Relaxed structures: NiTl2OsO6

One point defect at a time was put into NiTl2OsO6: O vacancy; Ni vacancy; Tl vacancy. The perfect cell has 40 atoms. Its lattice was held, and the atoms relaxed.

NiTl2OsO6 (Fm-3m), spin-polarized, not the ground state, relaxed in r2SCAN:
{"group": "Fm-3m", "cell": {"a": 7.928}, "sites": [["Ni", "4a", 0, 0, 0], ["O", "24e", 0, 0, 0.2637], ["Os", "4b", 0, 0, 0.5], ["Tl", "8c", 0.25, 0.25, 0.25]]}

NiTl2OsO6 (Fm-3m), spin-polarized, not the ground state, relaxed in PBEsol:
{"group": "Fm-3m", "cell": {"a": 7.871}, "sites": [["Ni", "4a", 0, 0, 0], ["O", "24e", 0, 0, 0.2615], ["Os", "4b", 0, 0, 0.5], ["Tl", "8c", 0.25, 0.25, 0.25]]}

A neutral O vacancy in NiTl2OsO6 (Fm-3m), 40-atom cell, spin-polarized, not the ground state, relaxed in PBEsol (doubtful):
{"group": "P4mm", "cell": {"a": 7.871, "c": 7.871}, "sites": [["Ni", "1a", 0, 0, 0.0049], ["Ni", "1b", 0.5, 0.5, 0.9958], ["Ni", "2c", 0, 0.5, 0.5043], ["O", "1a", 0, 0, 0.2618], ["O", "1a", 0, 0, 0.7407], ["O", "1b", 0.5, 0.5, 0.745], ["O", "2c", 0, 0.5, 0.241], ["O", "2c", 0, 0.5, 0.7624], ["O", "4e", 0, 0.2394, 0.4991], ["O", "4e", 0, 0.2609, 0.0002], ["O", "4f", 0.2406, 0.5, 0.0093], ["O", "4f", 0.2709, 0.5, 0.4674], ["Os", "1a", 0, 0, 0.5008], ["Os", "1b", 0.5, 0.5, 0.5193], ["Os", "2c", 0, 0.5, 0.0038], ["Tl", "4d", 0.2418, 0.2418, 0.7582], ["Tl", "4d", 0.2464, 0.2464, 0.2525]]}

A neutral Ni vacancy in NiTl2OsO6 (Fm-3m), 40-atom cell, spin-polarized, not the ground state, relaxed in r2SCAN:
39
Lattice="0 0 -7.9275 0 7.9275 0 7.9275 0 0" pbc="T T T"
Os 3.956 0.002 -7.921
Ni 3.956 3.966 -7.921
Os 7.92 3.966 -7.921
O 1.864 3.538 -7.746
O 3.419 6.035 -7.689
O 2.24 0.486 -7.629
O 0.371 5.706 -7.475
Tl 5.897 1.992 -6.167
O 4.363 0.259 -6.025
O 7.684 3.469 -6.039
Tl 6.002 6.018 -6.019
Tl 1.871 2.04 -5.883
O 4.253 3.682 -5.831
Tl 1.987 5.989 -5.796
O 7.484 0.348 -5.695
O 1.883 0.102 -4.466
O 0.084 6.037 -4.356
O 2.062 3.89 -4.318
O 3.872 5.841 -4.249
Ni 3.956 0.002 -3.958
Os 7.92 0.002 -3.958
Os 3.956 3.966 -3.958
Ni 7.92 3.966 -3.958
O 4.04 2.091 -3.666
O 7.828 1.894 -3.559
O 5.85 4.042 -3.597
O 6.029 7.83 -3.449
O 0.428 7.584 -2.221
Tl 5.925 1.942 -2.119
O 3.659 4.25 -2.084
Tl 6.041 5.892 -2.032
Tl 1.91 1.913 -1.896
O 0.228 4.463 -1.876
O 3.549 7.672 -1.89
Tl 2.015 5.94 -1.748
O 7.541 2.226 -0.44
O 5.672 7.446 -0.287
O 4.493 1.897 -0.226
O 6.049 4.393 -0.169

A neutral Ni vacancy in NiTl2OsO6 (Fm-3m), 40-atom cell, spin-polarized, not the ground state, relaxed in PBEsol:
39
Lattice="0 0 -7.8707 0 7.8707 0 7.8707 0 0" pbc="T T T"
Os 3.928 0.002 -7.865
Ni 3.928 3.937 -7.865
Os 7.863 3.937 -7.865
O 1.861 3.517 -7.73
O 2.188 0.461 -7.586
O 3.431 5.988 -7.646
O 0.375 5.693 -7.454
Tl 5.88 1.969 -6.107
O 4.307 0.218 -5.979
O 7.665 3.489 -5.985
Tl 5.973 5.998 -6
Tl 1.878 2.013 -5.836
O 4.197 3.633 -5.797
Tl 1.974 5.94 -5.77
O 7.457 0.336 -5.688
O 1.878 0.057 -4.403
O 2.039 3.92 -4.268
O 0.026 5.986 -4.312
O 3.903 5.814 -4.246
Ni 3.928 0.002 -3.929
Os 7.863 0.002 -3.929
Os 3.928 3.937 -3.929
Ni 7.863 3.937 -3.929
O 3.952 2.061 -3.613
O 5.817 3.955 -3.59
O 7.829 1.889 -3.546
O 5.977 7.818 -3.455
O 0.399 7.538 -2.17
Tl 5.882 1.935 -2.089
O 3.658 4.242 -2.062
Tl 5.977 5.862 -2.023
Tl 1.882 1.877 -1.858
O 0.191 4.386 -1.874
O 3.549 7.657 -1.88
Tl 1.976 5.906 -1.751
O 7.481 2.182 -0.404
O 5.667 7.414 -0.272
O 4.425 1.887 -0.212
O 5.994 4.358 -0.128

A neutral Tl vacancy in NiTl2OsO6 (Fm-3m), 40-atom cell, spin-polarized, not the ground state, relaxed in r2SCAN:
{"group": "P-43m", "cell": {"a": 7.928}, "sites": [["Ni", "4e", 0.2472, 0.2472, 0.2472], ["O", "12i", 0.0129, 0.2515, 0.7485], ["O", "12i", 0.2487, 0.2487, 0.515], ["Os", "4e", 0.2464, 0.2464, 0.7536], ["Tl", "1b", 0.5, 0.5, 0.5], ["Tl", "3c", 0, 0.5, 0.5], ["Tl", "3d", 0, 0, 0.5]]}

A neutral Tl vacancy in NiTl2OsO6 (Fm-3m), 40-atom cell, spin-polarized, not the ground state, relaxed in PBEsol:
{"group": "P-43m", "cell": {"a": 7.871}, "sites": [["Ni", "4e", 0.2461, 0.2461, 0.2461], ["O", "12i", 0.0106, 0.2523, 0.7477], ["O", "12i", 0.2494, 0.2494, 0.5126], ["Os", "4e", 0.2466, 0.2466, 0.7534], ["Tl", "1b", 0.5, 0.5, 0.5], ["Tl", "3c", 0, 0.5, 0.5], ["Tl", "3d", 0, 0, 0.5]]}
